Relaxed structures: BaAg4Sb2

Films of BaAg4Sb2 with (100) faces were cut to different thicknesses. Each has the bulk's composition, and bare surfaces. Indices refer to the conventional cell of the ordered crystal (P42/mnm). The in-plane lattice was held at the bulk's, and all atoms relaxed.

BaAg4Sb2 (P42/mnm), relaxed in r2SCAN+SOC (our DFT code):
{"group": "P4_2/mnm", "cell": {"a": 8.631, "c": 4.56}, "sites": [["Ag", "8i", 0.0859, 0.3501, 0.5], ["Ba", "2a", 0, 0, 0], ["Sb", "4f", 0.2187, 0.7813, 0.5]]}

BaAg4Sb2 (P42/mnm), relaxed in WC (SIESTA):
{"group": "P4_2/mnm", "cell": {"a": 8.512, "c": 4.548}, "sites": [["Ag", "8i", 0.0888, 0.3533, 0.5], ["Ba", "2a", 0, 0, 0], ["Sb", "4f", 0.2175, 0.7825, 0.5]]}

The (100) surface of BaAg4Sb2 (P42/mnm), 4.2 Å film, relaxed in r2SCAN (our DFT code):
7
Lattice="8.6334 0 0 0 4.5603 0 0 0 16.703" pbc="T T F"
Sb 6.499 0 6.873
Ag 7.847 2.28 7.193
Ag 0.923 0 7.353
Ba 4.317 2.28 8.352
Ag 7.71 0 9.35
Ag 0.786 2.28 9.51
Sb 2.134 0 9.83

The (100) surface of BaAg4Sb2 (P42/mnm), 4.2 Å film, relaxed in PBEsol (our DFT code):
7
Lattice="8.4813 0 0 0 4.4908 0 0 0 16.703" pbc="T T F"
Sb 6.379 0 6.836
Ag 7.725 2.245 7.199
Ag 0.948 0 7.393
Ba 4.241 2.245 8.352
Ag 7.534 0 9.31
Ag 0.757 2.245 9.504
Sb 2.102 0 9.867

The (100) surface of BaAg4Sb2 (P42/mnm), 4.2 Å film, relaxed in r2SCAN+SOC (our DFT code):
7
Lattice="8.6306 0 0 0 4.5607 0 0 0 16.703" pbc="T T F"
Sb 6.497 0 6.872
Ag 7.846 2.28 7.194
Ag 0.923 0 7.354
Ba 4.315 2.28 8.352
Ag 7.707 0 9.349
Ag 0.784 2.28 9.509
Sb 2.134 0 9.831

The (100) surface of BaAg4Sb2 (P42/mnm), 4.2 Å film, relaxed in WC (SIESTA):
7
Lattice="8.5119 0 0 0 4.5476 0 0 0 16.703" pbc="T T F"
Sb 6.369 0 6.814
Ag 7.762 2.274 7.195
Ag 0.963 0 7.387
Ba 4.256 2.274 8.352
Ag 7.549 0 9.316
Ag 0.75 2.274 9.508
Sb 2.143 0 9.889

The (100) surface of BaAg4Sb2 (P42/mnm), 8.5 Å film, relaxed in r2SCAN (our DFT code):
14
Lattice="8.6334 0 0 0 4.5603 0 0 0 20.9437" pbc="T T F"
Sb 6.795 0 6.541
Ag 8.096 2.28 6.917
Ag 0.743 0 7.774
Ba 4.534 2.28 8.159
Ag 7.015 0 9.347
Ag 0.606 2.28 9.612
Sb 2.427 0 9.879
Sb 6.744 2.28 11.065
Ag 4.923 0 11.332
Ag 2.699 2.28 11.597
Ba 0.218 0 12.785
Ag 5.06 2.28 13.17
Ag 3.779 0 14.026
Sb 2.478 2.28 14.402

The (100) surface of BaAg4Sb2 (P42/mnm), 8.5 Å film, relaxed in PBEsol (our DFT code):
14
Lattice="8.4813 0 0 0 4.4908 0 0 0 20.9437" pbc="T T F"
Sb 6.678 0 6.502
Ag 7.859 2.245 7.183
Ag 0.809 0 7.769
Ba 4.4 2.245 8.177
Ag 6.939 0 9.282
Ag 0.633 2.245 9.718
Sb 2.368 0 9.941
Sb 6.609 2.245 11.003
Ag 4.873 0 11.226
Ag 2.698 2.245 11.662
Ba 0.159 0 12.767
Ag 5.049 2.245 13.175
Ag 3.618 0 13.761
Sb 2.437 2.245 14.441

The (100) surface of BaAg4Sb2 (P42/mnm), 8.5 Å film, relaxed in r2SCAN+SOC (our DFT code):
14
Lattice="8.6306 0 0 0 4.5607 0 0 0 20.9437" pbc="T T F"
Sb 6.791 0 6.543
Ag 8.09 2.28 6.922
Ag 0.742 0 7.775
Ba 4.534 2.28 8.161
Ag 7.016 0 9.35
Ag 0.607 2.28 9.61
Sb 2.428 0 9.878
Sb 6.743 2.28 11.066
Ag 4.922 0 11.334
Ag 2.7 2.28 11.594
Ba 0.218 0 12.783
Ag 5.057 2.28 13.169
Ag 3.775 0 14.022
Sb 2.475 2.28 14.401

The (100) surface of BaAg4Sb2 (P42/mnm), 8.5 Å film, relaxed in WC (SIESTA):
14
Lattice="8.5119 0 0 0 4.5476 0 0 0 20.9437" pbc="T T F"
Sb 6.671 0 6.441
Ag 7.832 2.274 7.269
Ag 0.823 0 7.703
Ba 4.416 2.274 8.193
Ag 6.995 0 9.258
Ag 0.665 2.274 9.728
Sb 2.39 0 9.926
Sb 6.646 2.274 11.018
Ag 4.921 0 11.216
Ag 2.739 2.274 11.686
Ba 0.16 0 12.751
Ag 5.079 2.274 13.241
Ag 3.576 0 13.675
Sb 2.415 2.274 14.503

The (100) surface of BaAg4Sb2 (P42/mnm), 12.7 Å film, relaxed in r2SCAN+SOC (our DFT code):
21
Lattice="8.6306 0 0 0 4.5607 0 0 0 25.1844" pbc="T T F"
Sb 6.789 0 6.332
Ag 7.834 2.28 7.293
Ag 0.679 0 7.819
Ba 4.336 2.28 7.987
Ag 6.818 0 9.129
Ag 0.694 2.28 9.762
Sb 2.412 0 9.925
Sb 6.583 2.28 10.825
Ag 4.93 0 11.29
Ag 3.044 2.28 11.715
Ba 0 0 12.592
Ag 5.587 2.28 13.469
Ag 3.701 0 13.894
Sb 2.048 2.28 14.359
Sb 6.219 0 15.26
Ag 7.937 2.28 15.422
Ag 1.813 0 16.055
Ba 4.295 2.28 17.198
Ag 7.952 0 17.366
Ag 0.796 2.28 17.892
Sb 1.841 0 18.853

The (100) surface of BaAg4Sb2 (P42/mnm), 12.7 Å film, relaxed in WC (SIESTA):
21
Lattice="8.5119 0 0 0 4.5476 0 0 0 25.1844" pbc="T T F"
Sb 6.687 0 6.325
Ag 7.701 2.274 7.432
Ag 0.731 0 7.822
Ba 4.271 2.274 8.069
Ag 6.767 0 9.143
Ag 0.725 2.274 9.809
Sb 2.417 0 9.988
Sb 6.545 2.274 10.819
Ag 4.927 0 11.354
Ag 3.044 2.274 11.743
Ba 0 0 12.592
Ag 5.468 2.274 13.441
Ag 3.584 0 13.83
Sb 1.967 2.274 14.366
Sb 6.095 0 15.196
Ag 7.787 2.274 15.376
Ag 1.745 0 16.042
Ba 4.241 2.274 17.116
Ag 7.781 0 17.363
Ag 0.811 2.274 17.753
Sb 1.825 0 18.86
